Cs2Ge2O3 (R-3m)

Cs2Ge2O3 was built from Cs2Sn2O3 (R-3m) by replacing Sn by Ge.

How was it computed?
Our DFT code relaxed the cell in r2SCAN, with our DFT code's soft PAW datasets, plane waves to 500 eV, Gaussian smearing of 0.02 eV. A copy was also relaxed with the hybrid HSE06 (VASP), PBEsol (VASP) and the machine-learned potential MACE-MPA-0.

Computing times, on virtual CPUs of a shared AMD EPYC server
Method | k-points | One run
r2SCAN (our DFT code) | 5×5×5 | 18 s on 1 CPU
PBEsol (VASP) | 5×5×5 | not given
r2SCAN+rVV10 (our DFT code) | 5×5×5 | 16 s on 1 CPU
r2SCAN0 (our DFT code) | 3×3×3 | 43 s on 1 CPU
HSE06 (VASP) | 3×3×3 | not given
MACE-MPA-0 | n/a | under 1 s on 1 CPU
One run is the wall time to compute the 7-atom cell from scratch, at fixed geometry with those k-points, plus any analysis of its bands, orbitals and charges, which differs between methods. Semilocal runs correct the energies, forces and stresses of r2SCAN0 (our DFT code) and HSE06 (VASP) for a coarse k-mesh, and a single run's time leaves them out.

A machine-learned potential finds that this structure, once disturbed, distorts and gains at least 15 meV per atom. The HSE06 k-mesh is coarse, which can put its gap about 0.05 eV off.

Where are the atoms?
Trigonal, R-3m (No. 166, hexagonal axes), with a = 5.900 Å, c = 16.548 Å
O 9d (0, 1/2, 1/2)
Ge 6c (0, 0, 0.2189)
Cs 3a (0, 0, 0), 3b (0, 0, 1/2)

What is known of its stability?
At 0 K, r2SCAN finds it unstable, with imaginary vibration at the zone centre (down to 47i cm⁻¹).

What does the calculation predict?
Property | r2SCAN | HSE06 | PBEsol | MACE-MPA-0
Band gap (eV) | 1.45 | 1.81 | 0.93 | n/a
Formation energy (eV/atom) | −1.504 | −1.400 | −1.467 | −1.503
Volume per atom (Å³) | 23.75 | 24.11 | 23.22 | 26.22
Bulk modulus (GPa) | n/a | n/a | 29 | 24
Harmonic-mean electron mass (m_e) | 0.300 | 0.295 | 0.259 | n/a
Harmonic-mean hole mass (m_e) | 0.31 | 0.32 | 0.23 | n/a

In r2SCAN the gap is direct; the valence edge is mainly O p, Ge p and Ge s; the conduction edge is mainly Ge p and Ge s. r2SCAN0 typically makes a semiconductor's gap 0.7 eV too wide. The hybrid r2SCAN0 in our DFT code disagrees on the band gap, giving 2.79 eV.